Relaxed structures: Li4SiGeS6

Biaxial strain was applied to Li4SiGeS6 in the (001) plane. Positive strain is tensile. Indices refer to the conventional cell of the ordered crystal (Cm). The atoms and the rest of the lattice relaxed, so that the only stress is the imposed one.

Li4SiGeS6 (Cm), relaxed in HSE06 (VASP):
{"group": "Cm", "cell": {"a": 6.736, "b": 11.446, "c": 6.734, "beta": 114.77}, "sites": [["Ge", "2a", 0.4786, 0, 0.521], ["Li", "4b", 0.0006, 0.332, 0.0025], ["Li", "4b", 0.4989, 0.3353, 0.4985], ["S", "2a", 0.3455, 0, 0.1387], ["S", "2a", 0.3608, 0.5, 0.6545], ["S", "4b", 0.3813, 0.1612, 0.6188], ["S", "4b", 0.3849, 0.3468, 0.1148], ["Si", "2a", 0.4818, 0.5, 0.0182]]}

Li4SiGeS6 (Cm), relaxed in PBEsol (VASP):
{"group": "Cm", "cell": {"a": 6.705, "b": 11.38, "c": 6.707, "beta": 114.65}, "sites": [["Ge", "2a", 0.0214, 0.5, 0.4787], ["Li", "4b", 0.0025, 0.1641, 0.5018], ["Li", "4b", 0.4995, 0.1671, 0.9965], ["S", "2a", 0.1369, 0, 0.3474], ["S", "2a", 0.1521, 0.5, 0.8632], ["S", "4b", 0.1154, 0.1547, 0.885], ["S", "4b", 0.1195, 0.3373, 0.3802], ["Si", "2a", 0.0175, 0, 0.9821]]}

Li4SiGeS6 (Cm), relaxed in SOGGA (VASP):
{"group": "Cm", "cell": {"a": 6.683, "b": 11.348, "c": 6.686, "beta": 114.76}, "sites": [["Ge", "2a", 0.0214, 0.5, 0.4786], ["Li", "4b", 0.0028, 0.1639, 0.5019], ["Li", "4b", 0.4996, 0.1672, 0.9961], ["S", "2a", 0.1369, 0, 0.348], ["S", "2a", 0.1514, 0.5, 0.8631], ["S", "4b", 0.1155, 0.1549, 0.8851], ["S", "4b", 0.1194, 0.3372, 0.3802], ["Si", "2a", 0.0174, 0, 0.9822]]}

Li4SiGeS6 (Cm), relaxed in vdW-DF-cx (SIESTA):
{"group": "Cm", "cell": {"a": 6.772, "b": 11.503, "c": 6.774, "beta": 114.43}, "sites": [["Ge", "2a", 0.4783, 0, 0.5213], ["Li", "4b", 0.0007, 0.3332, 0.005], ["Li", "4b", 0.4965, 0.3366, 0.4977], ["S", "2a", 0.348, 0, 0.1342], ["S", "2a", 0.3655, 0.5, 0.6526], ["S", "4b", 0.3798, 0.1639, 0.6207], ["S", "4b", 0.3847, 0.3451, 0.1147], ["Si", "2a", 0.4829, 0.5, 0.0174]]}

Li4SiGeS6 (Cm), -1.5% biaxial strain in the (001) plane, relaxed in HSE06 (VASP):
{"group": "Cm", "cell": {"a": 6.633, "b": 11.274, "c": 6.784, "beta": 114.49}, "sites": [["Ge", "2a", 0.0188, 0.5, 0.4772], ["Li", "4b", 0.003, 0.3326, 0.0019], ["Li", "4b", 0.0049, 0.1638, 0.5057], ["S", "2a", 0.1329, 0, 0.34], ["S", "2a", 0.148, 0.5, 0.8562], ["S", "4b", 0.1157, 0.1548, 0.8843], ["S", "4b", 0.1197, 0.3373, 0.3806], ["Si", "2a", 0.0156, 0, 0.9797]]}

Li4SiGeS6 (Cm), -1.5% biaxial strain in the (001) plane, relaxed in PBEsol (VASP):
{"group": "Cm", "cell": {"a": 6.604, "b": 11.208, "c": 6.771, "beta": 114.43}, "sites": [["Ge", "2a", 0.4813, 0, 0.5237], ["Li", "4b", 0.4933, 0.3368, 0.4929], ["Li", "4b", 0.4967, 0.1661, 0.9985], ["S", "2a", 0.3548, 0, 0.1432], ["S", "2a", 0.3699, 0.5, 0.6591], ["S", "4b", 0.3795, 0.1643, 0.6205], ["S", "4b", 0.3839, 0.3436, 0.1158], ["Si", "2a", 0.4853, 0.5, 0.0203]]}

Li4SiGeS6 (Cm), -1.5% biaxial strain in the (001) plane, relaxed in r2SCAN (VASP):
{"group": "Cm", "cell": {"a": 6.62, "b": 11.28, "c": 6.774, "beta": 114.16}, "sites": [["Ge", "2a", 0.0181, 0.5, 0.4774], ["Li", "4b", 0.0039, 0.3328, 0.0019], ["Li", "4b", 0.006, 0.1632, 0.5053], ["S", "2a", 0.1308, 0, 0.3404], ["S", "2a", 0.1467, 0.5, 0.8577], ["S", "4b", 0.1159, 0.1548, 0.8839], ["S", "4b", 0.1198, 0.3371, 0.3807], ["Si", "2a", 0.015, 0, 0.9794]]}

Li4SiGeS6 (Cm), -1.5% biaxial strain in the (001) plane, relaxed in SOGGA (VASP):
{"group": "Cm", "cell": {"a": 6.586, "b": 11.172, "c": 6.757, "beta": 114.61}, "sites": [["Ge", "2a", 0.4814, 0, 0.5238], ["Li", "4b", 0.4931, 0.3373, 0.4929], ["Li", "4b", 0.4962, 0.1659, 0.9982], ["S", "2a", 0.3554, 0, 0.1437], ["S", "2a", 0.3701, 0.5, 0.6592], ["S", "4b", 0.3797, 0.1646, 0.6204], ["S", "4b", 0.384, 0.3433, 0.1158], ["Si", "2a", 0.4854, 0.5, 0.0205]]}

Li4SiGeS6 (Cm), -1.5% biaxial strain in the (001) plane, relaxed in vdW-DF-cx (SIESTA):
{"group": "Cm", "cell": {"a": 6.671, "b": 11.33, "c": 6.846, "beta": 114.25}, "sites": [["Ge", "2a", 0.4815, 0, 0.524], ["Li", "4b", 0.4922, 0.3377, 0.4922], ["Li", "4b", 0.4964, 0.1659, 0.9991], ["S", "2a", 0.355, 0, 0.1411], ["S", "2a", 0.3727, 0.5, 0.6598], ["S", "4b", 0.379, 0.1656, 0.6213], ["S", "4b", 0.384, 0.3434, 0.1157], ["Si", "2a", 0.4858, 0.5, 0.0202]]}

Li4SiGeS6 (Cm), +1.5% biaxial strain in the (001) plane, relaxed in HSE06 (VASP):
{"group": "Cm", "cell": {"a": 6.835, "b": 11.618, "c": 6.694, "beta": 115.13}, "sites": [["Ge", "2a", 0.4765, 0, 0.5197], ["Li", "4b", 0.0017, 0.1654, 0.5023], ["Li", "4b", 0.0039, 0.3308, 0.0056], ["S", "2a", 0.34, 0, 0.1345], ["S", "2a", 0.3551, 0.5, 0.6502], ["S", "4b", 0.382, 0.1597, 0.6179], ["S", "4b", 0.3858, 0.3483, 0.1143], ["Si", "2a", 0.4798, 0.5, 0.017]]}

Li4SiGeS6 (Cm), +1.5% biaxial strain in the (001) plane, relaxed in PBEsol (VASP):
{"group": "Cm", "cell": {"a": 6.806, "b": 11.55, "c": 6.652, "beta": 114.95}, "sites": [["Ge", "2a", 0.4762, 0, 0.5194], ["Li", "4b", 0.0012, 0.1648, 0.5029], ["Li", "4b", 0.0039, 0.3321, 0.0082], ["S", "2a", 0.3416, 0, 0.1312], ["S", "2a", 0.3569, 0.5, 0.6468], ["S", "4b", 0.3815, 0.1611, 0.619], ["S", "4b", 0.3852, 0.3468, 0.1142], ["Si", "2a", 0.48, 0.5, 0.0159]]}

Li4SiGeS6 (Cm), +1.5% biaxial strain in the (001) plane, relaxed in r2SCAN (VASP):
{"group": "Cm", "cell": {"a": 6.822, "b": 11.624, "c": 6.675, "beta": 114.72}, "sites": [["Ge", "2a", 0.0233, 0.5, 0.4811], ["Li", "4b", 0.4971, 0.1686, 0.9936], ["Li", "4b", 0.498, 0.3351, 0.496], ["S", "2a", 0.1431, 0, 0.3513], ["S", "2a", 0.1594, 0.5, 0.868], ["S", "4b", 0.1148, 0.1518, 0.8854], ["S", "4b", 0.1179, 0.3401, 0.3821], ["Si", "2a", 0.0205, 0, 0.9834]]}

Li4SiGeS6 (Cm), +1.5% biaxial strain in the (001) plane, relaxed in SOGGA (VASP):
{"group": "Cm", "cell": {"a": 6.787, "b": 11.512, "c": 6.628, "beta": 115.08}, "sites": [["Ge", "2a", 0.0239, 0.5, 0.4808], ["Li", "4b", 0.4962, 0.1678, 0.9915], ["Li", "4b", 0.4986, 0.3355, 0.4964], ["S", "2a", 0.1435, 0, 0.354], ["S", "2a", 0.1583, 0.5, 0.8692], ["S", "4b", 0.1149, 0.1534, 0.8858], ["S", "4b", 0.1184, 0.3387, 0.3812], ["Si", "2a", 0.0201, 0, 0.9842]]}

Li4SiGeS6 (Cm), +1.5% biaxial strain in the (001) plane, relaxed in vdW-DF-cx (SIESTA):
{"group": "Cm", "cell": {"a": 6.874, "b": 11.675, "c": 6.71, "beta": 114.72}, "sites": [["Ge", "2a", 0.024, 0.5, 0.481], ["Li", "4b", 0.4962, 0.1675, 0.9901], ["Li", "4b", 0.4992, 0.3362, 0.4965], ["S", "2a", 0.1408, 0, 0.3537], ["S", "2a", 0.1585, 0.5, 0.8722], ["S", "4b", 0.1149, 0.1534, 0.8861], ["S", "4b", 0.1191, 0.3376, 0.3806], ["Si", "2a", 0.0198, 0, 0.9845]]}

Li4SiGeS6 (Cm), +3% biaxial strain in the (001) plane, relaxed in HSE06 (VASP):
{"group": "Cm", "cell": {"a": 6.936, "b": 11.789, "c": 6.661, "beta": 115.53}, "sites": [["Ge", "2a", 0.4744, 0, 0.5187], ["Li", "4b", 0.005, 0.166, 0.5057], ["Li", "4b", 0.0071, 0.3301, 0.0088], ["S", "2a", 0.3341, 0, 0.1307], ["S", "2a", 0.3495, 0.5, 0.6461], ["S", "4b", 0.3829, 0.1583, 0.6171], ["S", "4b", 0.3864, 0.3498, 0.1136], ["Si", "2a", 0.4776, 0.5, 0.0159]]}

Li4SiGeS6 (Cm), +3% biaxial strain in the (001) plane, relaxed in PBEsol (VASP):
{"group": "Cm", "cell": {"a": 6.906, "b": 11.72, "c": 6.604, "beta": 115.32}, "sites": [["Ge", "2a", 0.474, 0, 0.5179], ["Li", "4b", 0.0047, 0.1653, 0.5073], ["Li", "4b", 0.0071, 0.3314, 0.0123], ["S", "2a", 0.3356, 0, 0.1261], ["S", "2a", 0.3511, 0.5, 0.6416], ["S", "4b", 0.3824, 0.1596, 0.618], ["S", "4b", 0.3858, 0.3483, 0.1133], ["Si", "2a", 0.4777, 0.5, 0.0143]]}

Li4SiGeS6 (Cm), +3% biaxial strain in the (001) plane, relaxed in r2SCAN (VASP):
{"group": "Cm", "cell": {"a": 6.923, "b": 11.796, "c": 6.646, "beta": 115.18}, "sites": [["Ge", "2a", 0.4749, 0, 0.5184], ["Li", "4b", 0.0042, 0.165, 0.5063], ["Li", "4b", 0.0053, 0.3307, 0.01], ["S", "2a", 0.3358, 0, 0.1288], ["S", "2a", 0.352, 0.5, 0.6449], ["S", "4b", 0.3831, 0.1585, 0.6172], ["S", "4b", 0.3861, 0.3498, 0.1135], ["Si", "2a", 0.478, 0.5, 0.0155]]}

Li4SiGeS6 (Cm), +3% biaxial strain in the (001) plane, relaxed in SOGGA (VASP):
{"group": "Cm", "cell": {"a": 6.887, "b": 11.683, "c": 6.577, "beta": 115.43}, "sites": [["Ge", "2a", 0.0261, 0.5, 0.4824], ["Li", "4b", 0.4929, 0.1684, 0.9872], ["Li", "4b", 0.495, 0.3349, 0.4918], ["S", "2a", 0.1496, 0, 0.3596], ["S", "2a", 0.1645, 0.5, 0.8746], ["S", "4b", 0.1143, 0.1519, 0.8867], ["S", "4b", 0.1175, 0.3402, 0.3821], ["Si", "2a", 0.0225, 0, 0.9859]]}

Li4SiGeS6 (Cm), +3% biaxial strain in the (001) plane, relaxed in vdW-DF-cx (SIESTA):
{"group": "Cm", "cell": {"a": 6.976, "b": 11.847, "c": 6.656, "beta": 115.07}, "sites": [["Ge", "2a", 0.4737, 0, 0.5173], ["Li", "4b", 0.0043, 0.1643, 0.5084], ["Li", "4b", 0.0072, 0.3321, 0.0146], ["S", "2a", 0.3354, 0, 0.1223], ["S", "2a", 0.3531, 0.5, 0.6405], ["S", "4b", 0.3818, 0.161, 0.6183], ["S", "4b", 0.3858, 0.348, 0.1128], ["Si", "2a", 0.4778, 0.5, 0.0137]]}

Li4SiGeS6 (Cm), +3% biaxial strain in the (001) plane, other dimensions held, relaxed in HSE06 (VASP):
{"group": "Cm", "cell": {"a": 6.936, "b": 11.789, "c": 6.771, "beta": 115.42}, "sites": [["Ge", "2a", 0.4753, 0, 0.5203], ["Li", "4b", 0.0033, 0.1658, 0.5017], ["Li", "4b", 0.0054, 0.3306, 0.0051], ["S", "2a", 0.3362, 0, 0.1364], ["S", "2a", 0.352, 0.5, 0.6523], ["S", "4b", 0.3829, 0.1582, 0.6172], ["S", "4b", 0.3865, 0.3497, 0.1136], ["Si", "2a", 0.4785, 0.5, 0.0176]]}

Li4SiGeS6 (Cm), +3% biaxial strain in the (001) plane, other dimensions held, relaxed in PBEsol (VASP):
{"group": "Cm", "cell": {"a": 6.906, "b": 11.72, "c": 6.742, "beta": 115.3}, "sites": [["Ge", "2a", 0.4754, 0, 0.5199], ["Li", "4b", 0.0022, 0.1649, 0.5026], ["Li", "4b", 0.0046, 0.3316, 0.0068], ["S", "2a", 0.3385, 0, 0.1334], ["S", "2a", 0.3546, 0.5, 0.6498], ["S", "4b", 0.3825, 0.1596, 0.6178], ["S", "4b", 0.386, 0.3483, 0.1137], ["Si", "2a", 0.479, 0.5, 0.0169]]}

Li4SiGeS6 (Cm), +3% biaxial strain in the (001) plane, other dimensions held, relaxed in r2SCAN (VASP):
{"group": "Cm", "cell": {"a": 6.923, "b": 11.796, "c": 6.75, "beta": 115.05}, "sites": [["Ge", "2a", 0.4757, 0, 0.5196], ["Li", "4b", 0.0032, 0.1651, 0.5031], ["Li", "4b", 0.0038, 0.331, 0.0064], ["S", "2a", 0.3373, 0, 0.1337], ["S", "2a", 0.3542, 0.5, 0.6506], ["S", "4b", 0.3833, 0.1584, 0.6172], ["S", "4b", 0.3859, 0.3497, 0.1137], ["Si", "2a", 0.4784, 0.5, 0.017]]}

Li4SiGeS6 (Cm), +3% biaxial strain in the (001) plane, other dimensions held, relaxed in SOGGA (VASP):
{"group": "Cm", "cell": {"a": 6.887, "b": 11.683, "c": 6.724, "beta": 115.45}, "sites": [["Ge", "2a", 0.4755, 0, 0.5198], ["Li", "4b", 0.0022, 0.1649, 0.5032], ["Li", "4b", 0.0043, 0.3319, 0.0068], ["S", "2a", 0.3388, 0, 0.1334], ["S", "2a", 0.3544, 0.5, 0.6493], ["S", "4b", 0.3826, 0.1597, 0.6176], ["S", "4b", 0.386, 0.3481, 0.1137], ["Si", "2a", 0.4791, 0.5, 0.0169]]}

Li4SiGeS6 (Cm), +3% biaxial strain in the (001) plane, other dimensions held, relaxed in vdW-DF-cx (SIESTA):
{"group": "Cm", "cell": {"a": 6.976, "b": 11.847, "c": 6.81, "beta": 115.09}, "sites": [["Ge", "2a", 0.4757, 0, 0.5197], ["Li", "4b", 0.0014, 0.1639, 0.5032], ["Li", "4b", 0.004, 0.3325, 0.0085], ["S", "2a", 0.3388, 0, 0.1302], ["S", "2a", 0.3575, 0.5, 0.6495], ["S", "4b", 0.3821, 0.1609, 0.618], ["S", "4b", 0.386, 0.348, 0.1132], ["Si", "2a", 0.4793, 0.5, 0.0166]]}
